Pd4Se3S5 (P3m1)

This crystal was derived from PdSe2 (C2/c) by relaxing it anew from a structure of space group C2/c, then replacing 62.5% of the Se by S in an ordered pattern.

Method
We optimised the atoms and lattice with plane-wave r2SCAN+D3(BJ) in our DFT code, keeping the symmetry. For comparison we relaxed it with the hybrid HSE06+D3(BJ) (our DFT code) and rVV10 (our DFT code).

Computing times, on virtual CPUs of a shared AMD EPYC server
Method | k-points | One run
r2SCAN+D3(BJ) (our DFT code) | 6×5×5 | 96 s on 1 CPU
r2SCAN+D3(BJ) (VASP) | 6×5×5 | not given
rVV10 (our DFT code) | 6×5×5 | 2.3 min on 1 CPU
r2SCAN (VASP) | 6×5×5 | not given
HSE03 (our DFT code) | 6×5×5 | 2.4 min on 6 CPUs
HSE06+D3(BJ) (our DFT code) | 6×5×5 | 2.3 min on 6 CPUs
One run is the wall time to compute the 12-atom cell from scratch, at fixed geometry with those k-points, plus any analysis of its bands, orbitals and charges, which differs between methods.

The formation energy's elemental references include the S8 molecule. HSE06+D3(BJ) (our DFT code): In tests on layered crystals, this functional made a layer's own lattice about 1% too small, and put the layers about 3% too close. HSE06+D3(BJ) tends to make a metal's bands too wide and its moments too large, so a GGA is often nearer to measurement. The density of states is a broadened average over interpolated bands, and can be 20% or more from the value at the Fermi level itself.

Properties
Property | Method and value
Formation energy (eV/atom) | r2SCAN+D3(BJ) gives −0.319, HSE06+D3(BJ) gives −0.327, rVV10 gives −0.289
Volume per atom (Å³) | r2SCAN+D3(BJ) gives 18.20, HSE06+D3(BJ) gives 16.99, rVV10 gives 19.26
Density of states within 0.4 eV of E_F (states/eV per atom) | r2SCAN+D3(BJ) gives 0.33, HSE06+D3(BJ) gives 0.25, rVV10 gives 0.39

It has no band gap in r2SCAN+D3(BJ), and the states at the Fermi level are mainly S p and Pd d. It has none in HSE03 or HSE06+D3(BJ) either.

Stability
Its r2SCAN+D3(BJ) energy of mixing from PdSe2 and PdS2 in the P-3m1 structure is +4 meV/atom.

Structure
The crystal is trigonal (P3m1). Its primitive cell in extended XYZ format, in Å:
12
Lattice="0.104 0 -4.7871 -6.2841 -3.629 -0.1365 -6.2841 3.629 -0.1365" pbc="T T T"
S -5.674 -0.92 -3.78
S -8.837 0.907 -3.849
S -2.541 0.907 -3.614
S -5.674 2.734 -3.78
S -6.781 0.907 -1.388
Se -9.931 -0.899 -1.303
Se -6.774 -2.722 -1.234
Se -3.647 -0.916 -1.166
Pd -4.66 -2.722 -2.533
Pd -7.789 -0.885 -2.593
Pd -7.789 2.699 -2.593
Pd -4.687 0.907 -2.526